Relaxed structures: Mo4S7Se

In Mo4S7Se, one Mo atom in 16 (site 3 of 4) was replaced by In or Re. All runs used one cell of 48 atoms, in which the atoms and the lattice relaxed.

Mo4S7Se (P3m1), relaxed in PBE+D3(BJ) (VASP):
{"group": "P3m1", "cell": {"a": 3.163, "c": 24.297}, "sites": [["Mo", "1b", "1/3", "2/3", 0.1235], ["Mo", "1b", "1/3", "2/3", 0.6277], ["Mo", "1c", "2/3", "1/3", 0.3706], ["Mo", "1c", "2/3", "1/3", 0.8756], ["S", "1b", "1/3", "2/3", 0.3069], ["S", "1b", "1/3", "2/3", 0.8115], ["S", "1b", "1/3", "2/3", 0.9399], ["S", "1c", "2/3", "1/3", 0.0593], ["S", "1c", "2/3", "1/3", 0.1877], ["S", "1c", "2/3", "1/3", 0.5635], ["S", "1c", "2/3", "1/3", 0.692], ["Se", "1b", "1/3", "2/3", 0.4418]]}

In substituting for Mo (site 3 of 4) in Mo4S7Se (P3m1), 1 in 16, relaxed in PBE+D3(BJ) (VASP):
{"group": "P3m1", "cell": {"a": 6.363, "c": 24.321}, "sites": [["In", "1a", 0, 0, 0.6344], ["Mo", "1a", 0, 0, 0.1239], ["Mo", "1b", "1/3", "2/3", 0.3711], ["Mo", "1b", "1/3", "2/3", 0.8768], ["Mo", "3d", 0.3334, 0.1667, 0.8768], ["Mo", "3d", 0.3334, 0.1667, 0.3712], ["Mo", "3d", 0.5, 0, 0.1239], ["Mo", "3d", 0.5019, 0.0038, 0.6307], ["S", "1a", 0, 0, 0.3072], ["S", "1a", 0, 0, 0.435], ["S", "1a", 0, 0, 0.8129], ["S", "1a", 0, 0, 0.9407], ["S", "1b", "1/3", "2/3", 0.06], ["S", "1b", "1/3", "2/3", 0.1878], ["S", "1b", "1/3", "2/3", 0.692], ["S", "3d", 0, 0.5, 0.9407], ["S", "3d", 0.0004, 0.5002, 0.4351], ["S", "3d", 0.3333, 0.1667, 0.1878], ["S", "3d", 0.3333, 0.1667, 0.06], ["S", "3d", 0.357, 0.1785, 0.6979], ["S", "3d", 0.5001, 0.0001, 0.8129], ["S", "3d", 0.5001, 0.0001, 0.3072], ["Se", "1b", "1/3", "2/3", 0.5606], ["Se", "3d", 0.3482, 0.1741, 0.5549]]}

Re substituting for Mo (site 3 of 4) in Mo4S7Se (P3m1), 1 in 16, relaxed in PBE+D3(BJ) (VASP):
{"group": "P3m1", "cell": {"a": 6.31, "c": 24.273}, "sites": [["Mo", "1a", 0, 0, 0.1245], ["Mo", "1b", "1/3", "2/3", 0.3728], ["Mo", "1b", "1/3", "2/3", 0.8763], ["Mo", "3d", 0.0006, 0.5003, 0.6291], ["Mo", "3d", 0.3333, 0.1667, 0.8763], ["Mo", "3d", 0.3335, 0.1667, 0.3728], ["Mo", "3d", 0.5, 0, 0.1245], ["Re", "1a", 0, 0, 0.6294], ["S", "1a", 0, 0, 0.3084], ["S", "1a", 0, 0, 0.4372], ["S", "1a", 0, 0, 0.8119], ["S", "1a", 0, 0, 0.9407], ["S", "1b", "1/3", "2/3", 0.0601], ["S", "1b", "1/3", "2/3", 0.1889], ["S", "1b", "1/3", "2/3", 0.6933], ["S", "3d", 0, 0.5, 0.3083], ["S", "3d", 0.0001, 0.5, 0.9407], ["S", "3d", 0.3311, 0.1655, 0.6929], ["S", "3d", 0.3333, 0.1667, 0.1889], ["S", "3d", 0.3334, 0.1667, 0.0601], ["S", "3d", 0.5001, 0.0001, 0.8119], ["S", "3d", 0.5001, 0.0002, 0.4374], ["Se", "1b", "1/3", "2/3", 0.5569], ["Se", "3d", 0.334, 0.167, 0.5568]]}
